Crystal record: In3AlTe4 (Cmcm)

This crystal was built from In3GaTe4 (Cmcm; itself made from InTe by substitution) by replacing Ga by Al.

Structure relaxed by r2SCAN in the program VASP. Also run on that structure: the hybrid PBE0 (VASP). Relaxed separately: PBE (VASP) and the machine-learned potential PET-MAD-S 1.6.

Computing times, on virtual CPUs of a shared server
Method | k-points | One run
r2SCAN (VASP) | 4×4×2 | not given
r2SCAN (GPAW) | 4×4×2 | 9.5 min on 8 CPUs
PBE (VASP) | 4×4×2 | not given
PBE0 (VASP) | 2×2×1 | not given
PET-MAD-S 1.6 | n/a | under 1 s on 1 CPU
One run is the wall time to compute the 16-atom cell from scratch, at fixed geometry with those k-points, plus any analysis of its bands, orbitals and charges, which differs between methods.

Spin-orbit coupling is left out of the properties listed below, though the crystal holds Te. In r2SCAN, the valence edge lies off the points of symmetry and was only roughly located, which at times puts the hole mass 10% or more off.

The crystal is orthorhombic (Cmcm). Its primitive cell in POSCAR format:
In3AlTe4
1.0
6.189 -3.4942 0
6.189 3.4942 0
0 0 12.2802
Al In Te
2 6 8
Direct
0.997 0.003 0.25
0.003 0.997 0.75
0.7783 0.7783 0
0.2217 0.2217 0
0.4926 0.5074 0.25
0.2217 0.2217 0.5
0.7783 0.7783 0.5
0.5074 0.4926 0.75
0.7647 0.2353 0.4207
0.0562 0.6031 0.25
0.3969 0.9438 0.25
0.7647 0.2353 0.0793
0.2353 0.7647 0.9207
0.6031 0.0562 0.75
0.9438 0.3969 0.75
0.2353 0.7647 0.5793

Al has 4 Te at 2.65 Å.

Property | Method and value
Band gap (eV) | r2SCAN gives 0.51, PBE0 gives 1.37, PBE gives 0.21
Formation energy (eV/atom) | r2SCAN gives −0.427, PBE gives −0.336, PET-MAD-S 1.6 gives −0.443
Volume per atom (Å³) | r2SCAN gives 33.20, PBE gives 33.28, PET-MAD-S 1.6 gives 32.99
Harmonic-mean electron mass (m_e) | r2SCAN gives 0.620
Harmonic-mean hole mass (m_e) | r2SCAN gives 0.38

In r2SCAN the gap is nearly direct; the valence edge is mainly Te p and In s; the conduction edge is mainly In p.

At 0 K, PET-MAD-S 1.6 finds a vibration that is very soft or unstable.